Relaxed structures: Mg5HfAu6

Films of Mg5HfAu6 with (100) faces were cut to different thicknesses. Each has the bulk's composition, and bare surfaces. Indices refer to the conventional cell of the ordered crystal (C2/m). On the cubic axes of the simpler crystal in which Mg and Hf aren't told apart, (100) is of the type {110}. The in-plane lattice was held at the bulk's, and all atoms relaxed.

Mg5HfAu6 (C2/m), relaxed in PBEsol:
{"group": "C2/m", "cell": {"a": 14.68, "b": 6.575, "c": 4.648, "beta": 108.33}, "sites": [["Au", "4h", 0, 0.2591, 0.5], ["Au", "8j", 0.1643, 0.2508, 0.1639], ["Hf", "2b", 0, 0.5, 0], ["Mg", "2a", 0, 0, 0], ["Mg", "4i", 0.1663, 0, 0.6659], ["Mg", "4i", 0.1698, 0.5, 0.6693]]}

The (100) surface of Mg5HfAu6 (C2/m), 7.0 Å film, relaxed in r2SCAN:
12
Lattice="6.6014 0 0 0 4.6686 0 0 0 17.7328" pbc="T T F"
Mg 0 0.016 6.496
Mg 3.301 0.016 6.575
Au 1.678 2.35 6.64
Au 4.924 2.35 6.64
Au 1.619 0.016 8.866
Au 4.982 0.016 8.866
Hf 0 2.35 8.866
Mg 3.301 2.35 8.866
Au 1.678 2.35 11.093
Au 4.924 2.35 11.093
Mg 0 0.016 11.236
Mg 3.301 0.016 11.158

The (100) surface of Mg5HfAu6 (C2/m), 7.0 Å film, relaxed in PBEsol:
12
Lattice="6.5748 0 0 0 4.6483 0 0 0 17.7328" pbc="T T F"
Mg 0 0.016 6.496
Mg 3.287 0.016 6.567
Au 1.673 2.34 6.658
Au 4.902 2.34 6.658
Au 1.605 0.016 8.866
Au 4.969 0.016 8.866
Hf 0 2.34 8.866
Mg 3.287 2.34 8.866
Au 1.673 2.34 11.075
Au 4.902 2.34 11.075
Mg 0 0.016 11.237
Mg 3.287 0.016 11.165

The (100) surface of Mg5HfAu6 (C2/m), 13.9 Å film, relaxed in r2SCAN:
24
Lattice="6.6014 0 0 0 4.6686 0 0 0 24.6998" pbc="T T F"
Mg 0 0.024 6.485
Mg 3.301 0.024 6.577
Au 1.749 2.358 6.614
Au 4.852 2.358 6.614
Hf 0 2.358 8.764
Au 1.607 0.024 8.909
Au 4.994 0.024 8.909
Mg 3.301 2.358 8.914
Au 1.612 2.358 11.126
Au 4.989 2.358 11.126
Mg 3.301 0.024 11.214
Mg 0 0.024 11.258
Mg 3.301 2.358 13.442
Mg 0 2.358 13.486
Au 1.689 0.024 13.574
Au 4.913 0.024 13.574
Mg 0 0.024 15.786
Au 1.693 2.358 15.791
Au 4.908 2.358 15.791
Hf 3.301 0.024 15.936
Au 1.552 0.024 18.085
Au 5.05 0.024 18.085
Mg 0 2.358 18.123
Mg 3.301 2.358 18.214

The (100) surface of Mg5HfAu6 (C2/m), 13.9 Å film, relaxed in PBEsol:
24
Lattice="6.5748 0 0 0 4.6483 0 0 0 24.6998" pbc="T T F"
Mg 0 0.024 6.503
Mg 3.287 0.024 6.582
Au 1.741 2.348 6.653
Au 4.834 2.348 6.653
Hf 0 2.348 8.787
Au 1.596 0.024 8.918
Au 4.979 0.024 8.918
Mg 3.287 2.348 8.935
Au 1.602 2.348 11.137
Au 4.973 2.348 11.137
Mg 3.287 0.024 11.211
Mg 0 0.024 11.26
Mg 3.287 2.348 13.44
Mg 0 2.348 13.488
Au 1.686 0.024 13.563
Au 4.889 0.024 13.563
Mg 0 0.024 15.765
Au 1.691 2.348 15.782
Au 4.883 2.348 15.782
Hf 3.287 0.024 15.913
Au 1.547 0.024 18.047
Au 5.028 0.024 18.047
Mg 0 2.348 18.118
Mg 3.287 2.348 18.197

The (100) surface of Mg5HfAu6 (C2/m), 20.9 Å film, relaxed in r2SCAN:
36
Lattice="6.6014 0 0 0 4.6686 0 0 0 31.6668" pbc="T T F"
Mg 0 0.028 6.454
Mg 3.301 0.028 6.55
Au 1.745 2.363 6.583
Au 4.856 2.363 6.583
Hf 0 2.363 8.735
Au 1.612 0.029 8.884
Au 4.99 0.029 8.884
Mg 3.301 2.363 8.892
Au 1.613 2.363 11.11
Au 4.989 2.363 11.11
Mg 0 0.029 11.213
Mg 3.301 0.029 11.196
Mg 3.301 2.365 13.433
Au 1.647 0.031 13.542
Au 4.954 0.031 13.542
Mg 0 2.365 13.506
Mg 0 0.032 15.833
Hf 3.301 0.032 15.833
Au 1.713 2.366 15.833
Au 4.889 2.366 15.833
Au 1.647 0.033 18.125
Au 4.954 0.033 18.125
Mg 0 2.368 18.161
Mg 3.301 2.367 18.234
Mg 0 0.035 20.454
Mg 3.301 0.035 20.471
Au 1.613 2.369 20.556
Au 4.989 2.369 20.556
Au 1.612 0.035 22.782
Au 4.99 0.035 22.782
Mg 3.301 2.37 22.774
Hf 0 2.37 22.932
Mg 3.301 0.036 25.117
Au 1.745 2.37 25.084
Au 4.856 2.37 25.084
Mg 0 0.036 25.213

The (100) surface of Mg5HfAu6 (C2/m), 20.9 Å film, relaxed in PBEsol:
36
Lattice="6.5748 0 0 0 4.6483 0 0 0 31.6668" pbc="T T F"
Mg 0 0.028 6.491
Mg 3.287 0.027 6.571
Au 1.739 2.352 6.642
Au 4.835 2.352 6.642
Hf 0 2.352 8.777
Au 1.601 0.028 8.911
Au 4.973 0.028 8.911
Mg 3.287 2.352 8.934
Au 1.6 2.352 11.141
Au 4.975 2.352 11.141
Mg 0 0.028 11.234
Mg 3.287 0.028 11.214
Mg 3.287 2.355 13.447
Mg 0 2.355 13.524
Au 1.644 0.031 13.552
Au 4.93 0.031 13.552
Mg 0 0.032 15.833
Hf 3.287 0.032 15.833
Au 1.71 2.356 15.833
Au 4.865 2.356 15.833
Au 1.644 0.033 18.115
Au 4.93 0.033 18.115
Mg 0 2.357 18.142
Mg 3.287 2.357 18.22
Mg 0 0.035 20.433
Mg 3.287 0.035 20.452
Au 1.6 2.36 20.526
Au 4.975 2.36 20.526
Mg 3.287 2.36 22.733
Au 1.601 0.036 22.756
Au 4.973 0.036 22.756
Hf 0 2.36 22.89
Au 1.739 2.36 25.025
Au 4.835 2.36 25.025
Mg 3.287 0.036 25.096
Mg 0 0.036 25.175
